Relaxed structures: Ta2W2SSe7

In Ta2W2SSe7, one Se atom in 21 (site 3 of 7) was replaced by Sb or Bi. All runs used one cell of 36 atoms, in which the atoms and the lattice relaxed.

Sb substituting for Se (site 3 of 7) in Ta2W2SSe7 (P3m1), 1 in 21, relaxed in r2SCAN+D3(BJ):
{"group": "P31m", "cell": {"a": 5.823, "c": 25.84}, "sites": [["S", "1a", 0, 0, 0.9362], ["S", "2b", "1/3", "2/3", 0.9362], ["Sb", "1a", 0, 0, 0.3023], ["Se", "1a", 0, 0, 0.4381], ["Se", "1a", 0, 0, 0.8148], ["Se", "2b", "1/3", "2/3", 0.3129], ["Se", "2b", "1/3", "2/3", 0.4406], ["Se", "2b", "1/3", "2/3", 0.8148], ["Se", "3c", 0, 0.6665, 0.056], ["Se", "3c", 0, 0.6665, 0.6921], ["Se", "3c", 0, 0.6668, 0.1868], ["Se", "3c", 0, 0.6669, 0.5614], ["Ta", "1a", 0, 0, 0.1213], ["Ta", "1a", 0, 0, 0.6267], ["Ta", "2b", "1/3", "2/3", 0.1216], ["Ta", "2b", "1/3", "2/3", 0.6266], ["W", "3c", 0, 0.6623, 0.3765], ["W", "3c", 0, 0.6667, 0.8789]]}

Sb substituting for Se (site 3 of 7) in Ta2W2SSe7 (P3m1), 1 in 21, relaxed in rVV10:
{"group": "P31m", "cell": {"a": 5.911, "c": 26.109}, "sites": [["S", "1a", 0, 0, 0.9365], ["S", "2b", "1/3", "2/3", 0.9365], ["Sb", "1a", 0, 0, 0.3014], ["Se", "1a", 0, 0, 0.4392], ["Se", "1a", 0, 0, 0.8143], ["Se", "2b", "1/3", "2/3", 0.3125], ["Se", "2b", "1/3", "2/3", 0.4416], ["Se", "2b", "1/3", "2/3", 0.8143], ["Se", "3c", 0, 0.6665, 0.6931], ["Se", "3c", 0, 0.6666, 0.0548], ["Se", "3c", 0, 0.6667, 0.1868], ["Se", "3c", 0, 0.6669, 0.5612], ["Ta", "1a", 0, 0, 0.1206], ["Ta", "1a", 0, 0, 0.6271], ["Ta", "2b", "1/3", "2/3", 0.1209], ["Ta", "2b", "1/3", "2/3", 0.627], ["W", "3c", 0, 0.6628, 0.3768], ["W", "3c", 0, 0.6667, 0.879]]}

Bi substituting for Se (site 3 of 7) in Ta2W2SSe7 (P3m1), 1 in 21, relaxed in r2SCAN+D3(BJ):
{"group": "P31m", "cell": {"a": 5.817, "c": 25.986}, "sites": [["Bi", "1a", 0, 0, 0.2979], ["S", "1a", 0, 0, 0.9354], ["S", "2b", "1/3", "2/3", 0.9354], ["Se", "1a", 0, 0, 0.4397], ["Se", "1a", 0, 0, 0.8146], ["Se", "2b", "1/3", "2/3", 0.3153], ["Se", "2b", "1/3", "2/3", 0.4426], ["Se", "2b", "1/3", "2/3", 0.8146], ["Se", "3c", 0, 0.6658, 0.1847], ["Se", "3c", 0, 0.6665, 0.6925], ["Se", "3c", 0, 0.667, 0.0547], ["Se", "3c", 0, 0.667, 0.5625], ["Ta", "1a", 0, 0, 0.1197], ["Ta", "1a", 0, 0, 0.6275], ["Ta", "2b", "1/3", "2/3", 0.1197], ["Ta", "2b", "1/3", "2/3", 0.6274], ["W", "3c", 0, 0.6622, 0.3789], ["W", "3c", 0, 0.6667, 0.8783]]}

Bi substituting for Se (site 3 of 7) in Ta2W2SSe7 (P3m1), 1 in 21, relaxed in rVV10:
{"group": "P31m", "cell": {"a": 5.904, "c": 26.255}, "sites": [["Bi", "1a", 0, 0, 0.2965], ["S", "1a", 0, 0, 0.9356], ["S", "2b", "1/3", "2/3", 0.9356], ["Se", "1a", 0, 0, 0.441], ["Se", "1a", 0, 0, 0.814], ["Se", "2b", "1/3", "2/3", 0.3149], ["Se", "2b", "1/3", "2/3", 0.4435], ["Se", "2b", "1/3", "2/3", 0.814], ["Se", "3c", 0, 0.6655, 0.1847], ["Se", "3c", 0, 0.6665, 0.6937], ["Se", "3c", 0, 0.667, 0.5624], ["Se", "3c", 0, 0.6671, 0.0535], ["Ta", "1a", 0, 0, 0.1192], ["Ta", "1a", 0, 0, 0.628], ["Ta", "2b", "1/3", "2/3", 0.119], ["Ta", "2b", "1/3", "2/3", 0.6279], ["W", "3c", 0, 0.6633, 0.3792], ["W", "3c", 0, 0.6667, 0.8784]]}
